Relaxed structures: HfSiO4

In HfSiO4, one Hf atom in 6 was replaced by Na, Cd or Sn. All runs used one cell of 36 atoms, in which the atoms and the lattice relaxed.

HfSiO4 (I41/amd), relaxed in TM (VASP):
{"group": "I4_1/amd", "origin": 2, "cell": {"a": 6.571, "c": 5.979}, "sites": [["Hf", "4a", 0, 0.25, 0.875], ["O", "16h", 0, 0.0645, 0.1936], ["Si", "4b", 0, 0.25, 0.375]]}

Na substituting for Hf in HfSiO4 (I41/amd), 1 in 6, spin-polarized, relaxed in r2SCAN (VASP):
{"group": "I-4m2", "cell": {"a": 6.573, "c": 18.206}, "sites": [["Hf", "2c", 0, 0.5, 0.25], ["Hf", "4e", 0, 0, 0.1668], ["Hf", "4f", 0, 0.5, 0.5859], ["Na", "2b", 0, 0, 0.5], ["O", "8i", 0, 0.1832, 0.9388], ["O", "8i", 0, 0.1853, 0.2719], ["O", "8i", 0, 0.1958, 0.6151], ["O", "8i", 0, 0.313, 0.8087], ["O", "8i", 0, 0.3151, 0.1459], ["O", "8i", 0, 0.3355, 0.4782], ["Si", "2a", 0, 0, 0], ["Si", "2d", 0, 0.5, 0.75], ["Si", "4e", 0, 0, 0.332], ["Si", "4f", 0, 0.5, 0.088]]}

Na substituting for Hf in HfSiO4 (I41/amd), 1 in 6, spin-polarized, relaxed in PBEsol (VASP):
{"group": "I-4m2", "cell": {"a": 6.582, "c": 18.178}, "sites": [["Hf", "2c", 0, 0.5, 0.25], ["Hf", "4e", 0, 0, 0.167], ["Hf", "4f", 0, 0.5, 0.586], ["Na", "2b", 0, 0, 0.5], ["O", "8i", 0, 0.1833, 0.9382], ["O", "8i", 0, 0.1854, 0.2713], ["O", "8i", 0, 0.1972, 0.615], ["O", "8i", 0, 0.3126, 0.8091], ["O", "8i", 0, 0.315, 0.1464], ["O", "8i", 0, 0.3348, 0.4789], ["Si", "2a", 0, 0, 0], ["Si", "2d", 0, 0.5, 0.75], ["Si", "4e", 0, 0, 0.3322], ["Si", "4f", 0, 0.5, 0.0877]]}

Na substituting for Hf in HfSiO4 (I41/amd), 1 in 6, spin-polarized, relaxed in TM (VASP):
{"group": "I-4m2", "cell": {"a": 6.585, "c": 18.239}, "sites": [["Hf", "2c", 0, 0.5, 0.25], ["Hf", "4e", 0, 0, 0.1669], ["Hf", "4f", 0, 0.5, 0.5858], ["Na", "2b", 0, 0, 0.5], ["O", "8i", 0, 0.1835, 0.9386], ["O", "8i", 0, 0.1855, 0.2718], ["O", "8i", 0, 0.1962, 0.6148], ["O", "8i", 0, 0.3126, 0.8088], ["O", "8i", 0, 0.3147, 0.1461], ["O", "8i", 0, 0.3343, 0.4784], ["Si", "2a", 0, 0, 0], ["Si", "2d", 0, 0.5, 0.75], ["Si", "4e", 0, 0, 0.3322], ["Si", "4f", 0, 0.5, 0.0878]]}

Cd substituting for Hf in HfSiO4 (I41/amd), 1 in 6, relaxed in r2SCAN (VASP):
{"group": "I-4m2", "cell": {"a": 6.584, "c": 18.075}, "sites": [["Cd", "2b", 0, 0, 0.5], ["Hf", "2c", 0, 0.5, 0.25], ["Hf", "4e", 0, 0, 0.1657], ["Hf", "4f", 0, 0.5, 0.5841], ["O", "8i", 0, 0.1834, 0.9391], ["O", "8i", 0, 0.1857, 0.2709], ["O", "8i", 0, 0.196, 0.616], ["O", "8i", 0, 0.3126, 0.8087], ["O", "8i", 0, 0.316, 0.1436], ["O", "8i", 0, 0.3251, 0.4798], ["Si", "2a", 0, 0, 0], ["Si", "2d", 0, 0.5, 0.75], ["Si", "4e", 0, 0, 0.3309], ["Si", "4f", 0, 0.5, 0.0836]]}

Cd substituting for Hf in HfSiO4 (I41/amd), 1 in 6, relaxed in PBEsol (VASP):
{"group": "I-4m2", "cell": {"a": 6.587, "c": 18.066}, "sites": [["Cd", "2b", 0, 0, 0.5], ["Hf", "2c", 0, 0.5, 0.25], ["Hf", "4e", 0, 0, 0.1656], ["Hf", "4f", 0, 0.5, 0.5846], ["O", "8i", 0, 0.1836, 0.9385], ["O", "8i", 0, 0.1858, 0.2702], ["O", "8i", 0, 0.1967, 0.6157], ["O", "8i", 0, 0.3123, 0.8092], ["O", "8i", 0, 0.3159, 0.1441], ["O", "8i", 0, 0.3249, 0.4807], ["Si", "2a", 0, 0, 0], ["Si", "2d", 0, 0.5, 0.75], ["Si", "4e", 0, 0, 0.3308], ["Si", "4f", 0, 0.5, 0.0834]]}

Cd substituting for Hf in HfSiO4 (I41/amd), 1 in 6, relaxed in TM (VASP):
{"group": "I-4m2", "cell": {"a": 6.599, "c": 18.108}, "sites": [["Cd", "2b", 0, 0, 0.5], ["Hf", "2c", 0, 0.5, 0.25], ["Hf", "4e", 0, 0, 0.1657], ["Hf", "4f", 0, 0.5, 0.5842], ["O", "8i", 0, 0.1837, 0.9389], ["O", "8i", 0, 0.1859, 0.2708], ["O", "8i", 0, 0.1963, 0.6156], ["O", "8i", 0, 0.3122, 0.8089], ["O", "8i", 0, 0.3157, 0.144], ["O", "8i", 0, 0.3248, 0.48], ["Si", "2a", 0, 0, 0], ["Si", "2d", 0, 0.5, 0.75], ["Si", "4e", 0, 0, 0.3311], ["Si", "4f", 0, 0.5, 0.0837]]}

Sn substituting for Hf in HfSiO4 (I41/amd), 1 in 6, relaxed in r2SCAN (VASP):
{"group": "I-4m2", "cell": {"a": 6.545, "c": 17.944}, "sites": [["Hf", "2c", 0, 0.5, 0.25], ["Hf", "4e", 0, 0, 0.1663], ["Hf", "4f", 0, 0.5, 0.5841], ["O", "8i", 0, 0.185, 0.9396], ["O", "8i", 0, 0.1855, 0.2727], ["O", "8i", 0, 0.1864, 0.6075], ["O", "8i", 0, 0.3144, 0.81], ["O", "8i", 0, 0.3149, 0.1432], ["O", "8i", 0, 0.3156, 0.4782], ["Si", "2a", 0, 0, 0], ["Si", "2d", 0, 0.5, 0.75], ["Si", "4e", 0, 0, 0.3328], ["Si", "4f", 0, 0.5, 0.0831], ["Sn", "2b", 0, 0, 0.5]]}

Sn substituting for Hf in HfSiO4 (I41/amd), 1 in 6, relaxed in PBEsol (VASP):
{"group": "I-4m2", "cell": {"a": 6.554, "c": 17.938}, "sites": [["Hf", "2c", 0, 0.5, 0.25], ["Hf", "4e", 0, 0, 0.1663], ["Hf", "4f", 0, 0.5, 0.5843], ["O", "8i", 0, 0.185, 0.939], ["O", "8i", 0, 0.1856, 0.272], ["O", "8i", 0, 0.1868, 0.6072], ["O", "8i", 0, 0.3143, 0.8106], ["O", "8i", 0, 0.3149, 0.1439], ["O", "8i", 0, 0.3164, 0.479], ["Si", "2a", 0, 0, 0], ["Si", "2d", 0, 0.5, 0.75], ["Si", "4e", 0, 0, 0.3326], ["Si", "4f", 0, 0.5, 0.0832], ["Sn", "2b", 0, 0, 0.5]]}

Sn substituting for Hf in HfSiO4 (I41/amd), 1 in 6, relaxed in TM (VASP):
{"group": "I-4m2", "cell": {"a": 6.563, "c": 17.985}, "sites": [["Hf", "2c", 0, 0.5, 0.25], ["Hf", "4e", 0, 0, 0.1663], ["Hf", "4f", 0, 0.5, 0.5842], ["O", "8i", 0, 0.1852, 0.9394], ["O", "8i", 0, 0.1857, 0.2724], ["O", "8i", 0, 0.1867, 0.6073], ["O", "8i", 0, 0.3141, 0.8102], ["O", "8i", 0, 0.3147, 0.1435], ["O", "8i", 0, 0.316, 0.4785], ["Si", "2a", 0, 0, 0], ["Si", "2d", 0, 0.5, 0.75], ["Si", "4e", 0, 0, 0.3327], ["Si", "4f", 0, 0.5, 0.0832], ["Sn", "2b", 0, 0, 0.5]]}
